Relaxed structures: TaRuCo2

One point defect at a time was put into TaRuCo2: Co vacancy; Ru-on-Ta antisite. The perfect cell has 32 atoms. Its lattice was held, and the atoms relaxed.

TaRuCo2 (P4/mmm), relaxed in r2SCAN (VASP):
{"group": "P4/mmm", "cell": {"a": 3.709, "c": 3.696}, "sites": [["Co", "2e", 0, 0.5, 0.5], ["Ru", "1c", 0.5, 0.5, 0], ["Ta", "1a", 0, 0, 0]]}

A neutral Co vacancy in TaRuCo2 (P4/mmm), 32-atom cell, relaxed in r2SCAN (VASP):
{"group": "Immm", "cell": {"a": 7.418, "b": 7.418, "c": 14.784}, "sites": [["Co", "2a", 0, 0, 0], ["Co", "2c", 0, 0, 0.5], ["Co", "2d", 0, 0.5, 0], ["Co", "4i", 0, 0, 0.2518], ["Co", "4j", 0, 0.5, 0.2516], ["Co", "8k", 0.25, 0.25, 0.25], ["Co", "8n", 0.2424, 0.2583, 0], ["Ru", "8l", 0, 0.2488, 0.1263], ["Ru", "8l", 0, 0.2524, 0.3805], ["Ta", "8m", 0.2475, 0.5, 0.3776], ["Ta", "8m", 0.2481, 0.5, 0.1262]]}

A neutral Co vacancy in TaRuCo2 (P4/mmm), 32-atom cell, relaxed in PBEsol (VASP):
{"group": "Immm", "cell": {"a": 7.396, "b": 7.396, "c": 14.652}, "sites": [["Co", "2b", 0, 0.5, 0.5], ["Co", "2c", 0, 0, 0.5], ["Co", "2d", 0, 0.5, 0], ["Co", "4i", 0, 0, 0.2484], ["Co", "4j", 0, 0.5, 0.2489], ["Co", "8k", 0.25, 0.25, 0.25], ["Co", "8n", 0.2428, 0.2417, 0.5], ["Ru", "8l", 0, 0.2486, 0.12], ["Ru", "8l", 0, 0.2518, 0.3738], ["Ta", "8m", 0.2463, 0, 0.122], ["Ta", "8m", 0.2479, 0, 0.3736]]}

A neutral Ru-on-Ta antisite in TaRuCo2 (P4/mmm), 32-atom cell, relaxed in r2SCAN (VASP):
{"group": "I4/mmm", "cell": {"a": 7.418, "c": 14.784}, "sites": [["Co", "16n", 0, 0.243, 0.1229], ["Co", "16n", 0, 0.2501, 0.3768], ["Ru", "2a", 0, 0, 0], ["Ru", "8f", 0.25, 0.25, 0.25], ["Ru", "8h", 0.2449, 0.2449, 0], ["Ta", "2b", 0, 0, 0.5], ["Ta", "4c", 0, 0.5, 0], ["Ta", "4d", 0, 0.5, 0.25], ["Ta", "4e", 0, 0, 0.2526]]}

A neutral Ru-on-Ta antisite in TaRuCo2 (P4/mmm), 32-atom cell, relaxed in PBEsol (VASP):
{"group": "I4/mmm", "cell": {"a": 7.396, "c": 14.652}, "sites": [["Co", "16n", 0, 0.2429, 0.1228], ["Co", "16n", 0, 0.2504, 0.3766], ["Ru", "2a", 0, 0, 0], ["Ru", "8f", 0.25, 0.25, 0.25], ["Ru", "8h", 0.2451, 0.2451, 0], ["Ta", "2b", 0, 0, 0.5], ["Ta", "4c", 0, 0.5, 0], ["Ta", "4d", 0, 0.5, 0.25], ["Ta", "4e", 0, 0, 0.2528]]}
